Relaxed structures: ZrAgIn

In ZrAgIn, a fraction x of the Zr atoms was replaced by Ti. Every composition used one cell of 12 atoms with 4 of these sites, and the atoms and the lattice relaxed.

ZrAgIn (F-43m), relaxed in HSE06 (our DFT code):
{"group": "F-43m", "cell": {"a": 6.467}, "sites": [["Ag", "4c", 0.25, 0.25, 0.25], ["In", "4b", 0, 0, 0.5], ["Zr", "4a", 0, 0, 0]]}

ZrAgIn (F-43m), relaxed in SG4 (VASP):
{"group": "F-43m", "cell": {"a": 6.416}, "sites": [["Ag", "4c", 0.25, 0.25, 0.25], ["In", "4b", 0, 0, 0.5], ["Zr", "4a", 0, 0, 0]]}

ZrAgIn (F-43m), relaxed in HISS (our DFT code):
{"group": "F-43m", "cell": {"a": 6.457}, "sites": [["Ag", "4c", 0.25, 0.25, 0.25], ["In", "4b", 0, 0, 0.5], ["Zr", "4a", 0, 0, 0]]}

ZrAgIn (F-43m), relaxed in WC (SIESTA):
{"group": "F-43m", "cell": {"a": 6.435}, "sites": [["Ag", "4c", 0.25, 0.25, 0.25], ["In", "4b", 0, 0, 0.5], ["Zr", "4a", 0, 0, 0]]}

Zr3TiAg4In4 (P-43m), relaxed in PBEsol (our DFT code):
{"group": "P-43m", "cell": {"a": 6.377}, "sites": [["Ag", "4e", 0.2457, 0.2457, 0.2457], ["In", "1b", 0.5, 0.5, 0.5], ["In", "3d", 0, 0, 0.5], ["Ti", "1a", 0, 0, 0], ["Zr", "3c", 0, 0.5, 0.5]]}

Zr3TiAg4In4 (P-43m), relaxed in r2SCAN (our DFT code):
{"group": "P-43m", "cell": {"a": 6.431}, "sites": [["Ag", "4e", 0.2455, 0.2455, 0.2455], ["In", "1b", 0.5, 0.5, 0.5], ["In", "3d", 0, 0, 0.5], ["Ti", "1a", 0, 0, 0], ["Zr", "3c", 0, 0.5, 0.5]]}

Zr3TiAg4In4 (P-43m), relaxed in SG4 (VASP):
{"group": "P-43m", "cell": {"a": 6.379}, "sites": [["Ag", "4e", 0.2458, 0.2458, 0.2458], ["In", "1b", 0.5, 0.5, 0.5], ["In", "3d", 0, 0, 0.5], ["Ti", "1a", 0, 0, 0], ["Zr", "3c", 0, 0.5, 0.5]]}

ZrTiAg2In2 (P-4m2), relaxed in HSE06 (our DFT code):
{"group": "P-4m2", "cell": {"a": 4.512, "c": 6.39}, "sites": [["Ag", "2g", 0, 0.5, 0.7582], ["In", "1b", 0.5, 0.5, 0], ["In", "1d", 0, 0, 0.5], ["Ti", "1a", 0, 0, 0], ["Zr", "1c", 0.5, 0.5, 0.5]]}

ZrTiAg2In2 (P-4m2), relaxed in PBEsol (our DFT code):
{"group": "P-4m2", "cell": {"a": 4.482, "c": 6.335}, "sites": [["Ag", "2g", 0, 0.5, 0.758], ["In", "1b", 0.5, 0.5, 0], ["In", "1d", 0, 0, 0.5], ["Ti", "1a", 0, 0, 0], ["Zr", "1c", 0.5, 0.5, 0.5]]}

ZrTiAg2In2 (P-4m2), relaxed in r2SCAN (our DFT code):
{"group": "P-4m2", "cell": {"a": 4.518, "c": 6.391}, "sites": [["Ag", "2g", 0, 0.5, 0.7583], ["In", "1b", 0.5, 0.5, 0], ["In", "1d", 0, 0, 0.5], ["Ti", "1a", 0, 0, 0], ["Zr", "1c", 0.5, 0.5, 0.5]]}

ZrTiAg2In2 (P-4m2), relaxed in SG4 (VASP):
{"group": "P-4m2", "cell": {"a": 4.484, "c": 6.336}, "sites": [["Ag", "2g", 0, 0.5, 0.7579], ["In", "1b", 0.5, 0.5, 0], ["In", "1d", 0, 0, 0.5], ["Ti", "1a", 0, 0, 0], ["Zr", "1c", 0.5, 0.5, 0.5]]}

ZrTiAg2In2 (P-4m2), relaxed in HISS (our DFT code):
{"group": "P-4m2", "cell": {"a": 4.5, "c": 6.385}, "sites": [["Ag", "2g", 0, 0.5, 0.7582], ["In", "1b", 0.5, 0.5, 0], ["In", "1d", 0, 0, 0.5], ["Ti", "1a", 0, 0, 0], ["Zr", "1c", 0.5, 0.5, 0.5]]}

ZrTiAg2In2 (P-4m2), relaxed in WC (SIESTA):
{"group": "P-4m2", "cell": {"a": 4.499, "c": 6.357}, "sites": [["Ag", "2g", 0, 0.5, 0.7579], ["In", "1b", 0.5, 0.5, 0], ["In", "1d", 0, 0, 0.5], ["Ti", "1a", 0, 0, 0], ["Zr", "1c", 0.5, 0.5, 0.5]]}

ZrTi3Ag4In4 (P-43m), relaxed in PBEsol (our DFT code):
{"group": "P-43m", "cell": {"a": 6.295}, "sites": [["Ag", "4e", 0.2462, 0.2462, 0.7538], ["In", "1a", 0, 0, 0], ["In", "3c", 0, 0.5, 0.5], ["Ti", "3d", 0, 0, 0.5], ["Zr", "1b", 0.5, 0.5, 0.5]]}

ZrTi3Ag4In4 (P-43m), relaxed in r2SCAN (our DFT code):
{"group": "P-43m", "cell": {"a": 6.345}, "sites": [["Ag", "4e", 0.2461, 0.2461, 0.7539], ["In", "1a", 0, 0, 0], ["In", "3c", 0, 0.5, 0.5], ["Ti", "3d", 0, 0, 0.5], ["Zr", "1b", 0.5, 0.5, 0.5]]}

ZrTi3Ag4In4 (P-43m), relaxed in SG4 (VASP):
{"group": "P-43m", "cell": {"a": 6.298}, "sites": [["Ag", "4e", 0.2463, 0.2463, 0.7537], ["In", "1a", 0, 0, 0], ["In", "3c", 0, 0.5, 0.5], ["Ti", "3d", 0, 0, 0.5], ["Zr", "1b", 0.5, 0.5, 0.5]]}

TiAgIn (F-43m), relaxed in HSE06 (our DFT code):
{"group": "F-43m", "cell": {"a": 6.291}, "sites": [["Ag", "4c", 0.25, 0.25, 0.25], ["In", "4b", 0, 0, 0.5], ["Ti", "4a", 0, 0, 0]]}

TiAgIn (F-43m), relaxed in PBEsol (our DFT code):
{"group": "F-43m", "cell": {"a": 6.25}, "sites": [["Ag", "4c", 0.25, 0.25, 0.25], ["In", "4b", 0, 0, 0.5], ["Ti", "4a", 0, 0, 0]]}

TiAgIn (F-43m), relaxed in r2SCAN (our DFT code):
{"group": "F-43m", "cell": {"a": 6.297}, "sites": [["Ag", "4c", 0.25, 0.25, 0.25], ["In", "4b", 0, 0, 0.5], ["Ti", "4a", 0, 0, 0]]}

TiAgIn (F-43m), relaxed in SG4 (VASP):
{"group": "F-43m", "cell": {"a": 6.252}, "sites": [["Ag", "4c", 0.25, 0.25, 0.25], ["In", "4b", 0, 0, 0.5], ["Ti", "4a", 0, 0, 0]]}

TiAgIn (F-43m), relaxed in HISS (our DFT code):
{"group": "F-43m", "cell": {"a": 6.274}, "sites": [["Ag", "4c", 0.25, 0.25, 0.25], ["In", "4b", 0, 0, 0.5], ["Ti", "4a", 0, 0, 0]]}

TiAgIn (F-43m), relaxed in WC (SIESTA):
{"group": "F-43m", "cell": {"a": 6.278}, "sites": [["Ag", "4c", 0.25, 0.25, 0.25], ["In", "4b", 0, 0, 0.5], ["Ti", "4a", 0, 0, 0]]}
